Computed properties of ReMoSe4 (Cmm2)

This crystal was derived from WMoSe4 (Cmm2) by replacing W by Re.

Method
Structure relaxed by r2SCAN+rVV10 in the program VASP. Also run on that structure: RPA@r2SCAN (VASP). Relaxed separately: rev-vdW-DF2 (VASP) and SCAN+rVV10 (VASP).

Computing times, on virtual CPUs of a shared AMD EPYC server
Method | k-points | One run
r2SCAN+rVV10 (VASP) | 11×7×11 | not given
rev-vdW-DF2 (VASP) | 11×7×11 | not given
r2SCAN (GPAW) | 11×7×11 | 11 min on 4 CPUs
SCAN+rVV10 (VASP) | 11×7×11 | not given
RPA@r2SCAN (VASP) | n/a | not given
PBEsol+DMFT (w2dynamics) | 12×6×12 | not given
One run is the wall time to compute the 6-atom cell from scratch, at fixed geometry with those k-points, plus any analysis of its bands, orbitals and charges, which differs between methods. The RPA's time for a cell covers about twenty starts of its program, on the primitive cell and several k-meshes, which count as one run. DMFT's k-points and times are for primitive cells, which can have fewer atoms, and one run covers its bands and all the iterations of its loop.

The RPA's numerical error is about 5 meV per atom in a crystal with a clear gap and 15 in one without, or at times three times that, so it doesn't resolve smaller differences. SCAN+rVV10 is the meta-GGA SCAN with nonlocal correlation for dispersion forces. The density of states is a broadened average over interpolated bands, and can be 20% or more from the value at the Fermi level itself.

Structure
{"space_group": "Cmm2 (No. 35)", "abc_angstrom": [3.275, 13.328, 5.74], "angles": [90, 90, 90], "sites": [["Se", "4e", 0, 0.1309, 0.6671], ["Se", "4e", 0, 0.3814, 0.1688], ["Mo", "2b", 0, 0.5, 0.5257], ["Re", "2a", 0, 0, 0.9756]]}

Properties
Property | Method and value
Formation energy (eV/atom) | r2SCAN+rVV10 gives −0.451, rev-vdW-DF2 gives −0.397, RPA@r2SCAN gives −0.449, SCAN+rVV10 gives −0.381
Volume per atom (Å³) | r2SCAN+rVV10 gives 20.88, rev-vdW-DF2 gives 20.66, SCAN+rVV10 gives 20.76
Density of states at E_F (states/eV per atom) | r2SCAN+rVV10 gives 0.46, rev-vdW-DF2 gives 0.44, SCAN+rVV10 gives 0.40

It has no band gap in r2SCAN+rVV10, and the states at the Fermi level are mainly Re d and Mo d. Dynamical mean-field theory (PBEsol+DMFT in w2dynamics; U = 3.2 eV and J = 0.53 eV on Mo d; a static U of 3 eV on Se p) describes the paramagnet at 600 K. Such results depend on U and J, and some true Mott insulators stay metals. The paramagnet is a Fermi liquid. It has a mass enhancement of 1.0 and no large unscreened d moment.